Relaxed structures: ZnGeP2

Biaxial strain was applied to ZnGeP2 in the (001) plane. Positive strain is tensile. The atoms and the rest of the lattice relaxed, so that the only stress is the imposed one.

ZnGeP2 (I-42d), +1.2% biaxial strain in the (001) plane, relaxed in r2SCAN (VASP):
{"group": "I-42d", "cell": {"a": 5.51, "c": 10.613}, "sites": [["Ge", "4b", 0, 0, 0.5], ["P", "8d", 0.2446, 0.75, 0.625], ["Zn", "4a", 0, 0, 0]]}

ZnGeP2 (I-42d), +1.2% biaxial strain in the (001) plane, relaxed in PBEsol (Quantum ESPRESSO):
{"group": "I-42d", "cell": {"a": 5.485, "c": 10.579}, "sites": [["Ge", "4b", 0, 0, 0.5], ["P", "8d", 0.2473, 0.75, 0.625], ["Zn", "4a", 0, 0, 0]]}

ZnGeP2 (I-42d), +2.4% biaxial strain in the (001) plane, relaxed in r2SCAN (VASP):
{"group": "I-42d", "cell": {"a": 5.575, "c": 10.498}, "sites": [["Ge", "4b", 0, 0, 0.5], ["P", "8d", 0.2436, 0.75, 0.625], ["Zn", "4a", 0, 0, 0]]}

ZnGeP2 (I-42d), +2.4% biaxial strain in the (001) plane, relaxed in PBEsol (Quantum ESPRESSO):
{"group": "I-42d", "cell": {"a": 5.55, "c": 10.456}, "sites": [["Ge", "4b", 0, 0, 0.5], ["P", "8d", 0.2463, 0.75, 0.625], ["Zn", "4a", 0, 0, 0]]}

ZnGeP2 (I-42d), +3.6% biaxial strain in the (001) plane, relaxed in r2SCAN (VASP):
{"group": "I-42d", "cell": {"a": 5.64, "c": 10.377}, "sites": [["Ge", "4b", 0, 0, 0.5], ["P", "8d", 0.2425, 0.75, 0.625], ["Zn", "4a", 0, 0, 0]]}

ZnGeP2 (I-42d), +3.6% biaxial strain in the (001) plane, relaxed in PBEsol (Quantum ESPRESSO):
{"group": "I-42d", "cell": {"a": 5.615, "c": 10.329}, "sites": [["Ge", "4b", 0, 0, 0.5], ["P", "8d", 0.2453, 0.75, 0.625], ["Zn", "4a", 0, 0, 0]]}

ZnGeP2 (I-42d), +3.6% biaxial strain in the (001) plane, other dimensions held, relaxed in r2SCAN (VASP):
{"group": "I-42d", "cell": {"a": 5.64, "c": 10.725}, "sites": [["Ge", "4b", 0, 0, 0.5], ["P", "8d", 0.2425, 0.75, 0.625], ["Zn", "4a", 0, 0, 0]]}

ZnGeP2 (I-42d), +3.6% biaxial strain in the (001) plane, other dimensions held, relaxed in PBEsol (Quantum ESPRESSO):
{"group": "I-42d", "cell": {"a": 5.615, "c": 10.699}, "sites": [["Ge", "4b", 0, 0, 0.5], ["P", "8d", 0.2453, 0.75, 0.625], ["Zn", "4a", 0, 0, 0]]}
